Computed properties of Fe10GaSn5 (Immm)

Fe10GaSn5 was built from Fe5Ga3 (Cmmm) by replacing 83.3% of the Ga by Sn in an ordered pattern.

How was it computed?
PBEsol: plane-wave DFT (VASP), gave the structure
SevenNet-l3i5: machine-learned potential, relaxed for itself
r2SCAN: meta-GGA DFT (VASP), at the PBEsol geometry

Computing times, on virtual CPUs of a shared Intel Xeon server
Method | k-points | One run
PBEsol (VASP) | 6×6×6 | not given
r2SCAN (VASP) | 6×6×6 | not given
SevenNet-l3i5 | n/a | under 1 s on 1 CPU
PBEsol+DMFT (w2dynamics) | 6×6×6 | 15 min on 16 CPUs
One run is the wall time to compute the 16-atom cell from scratch, at fixed geometry with those k-points, plus any analysis of its bands, orbitals and charges, which differs between methods. DMFT's k-points and times are for primitive cells, which can have fewer atoms, and one run covers its bands and all the iterations of its loop.

The cell's proportions changed by 30% as it relaxed. A machine-learned potential finds that this structure, once disturbed, distorts and gains at least 11 meV per atom. The density of states is a broadened average over interpolated bands, and can be 20% or more from the value at the Fermi level itself. The spins were started parallel, and another order may lie lower.

Where are the atoms?
Orthorhombic, Immm (No. 71), with a = 6.390 Å, b = 8.228 Å, c = 8.487 Å
Fe 2a (0, 0, 0), 2c (0, 0, 1/2), 8n (0.246, 0.262, 0), 8m (0.301, 0, 0.262)
Sn 2b (1/2, 0, 0), 8l (0, 0.212, 0.248)
Ga 2d (0, 1/2, 0)

What does the calculation predict?
Property | PBEsol | SevenNet-l3i5 | r2SCAN
Formation energy (eV/atom) | 0.106 | 0.044 | n/a
Spin moment per atom (μB) | 1.26 | n/a | 1.48
Volume per atom (Å³) | 13.94 | 14.68 | n/a
Bulk modulus (GPa) | n/a | 129 | n/a
Density of states within 0.4 eV of E_F (states/eV per atom) | 1.01 | n/a | 0.67

It has no band gap in PBEsol, and the states at the Fermi level are mainly Fe d. Dynamical mean-field theory (PBEsol+DMFT in w2dynamics; U = 6.6 eV and J = 0.82 eV on Fe d) describes the paramagnet at 600 K. Such results depend on U and J. The paramagnet is a metal whose carriers scatter off the localised d electrons of Fe, so no mass enhancement is given. It has unscreened d moments of up to 2.3 μB.

What is known of its stability?
At 0 K, SevenNet-l3i5 finds a vibration that is very soft or unstable. In PBEsol it is unstable against its elements.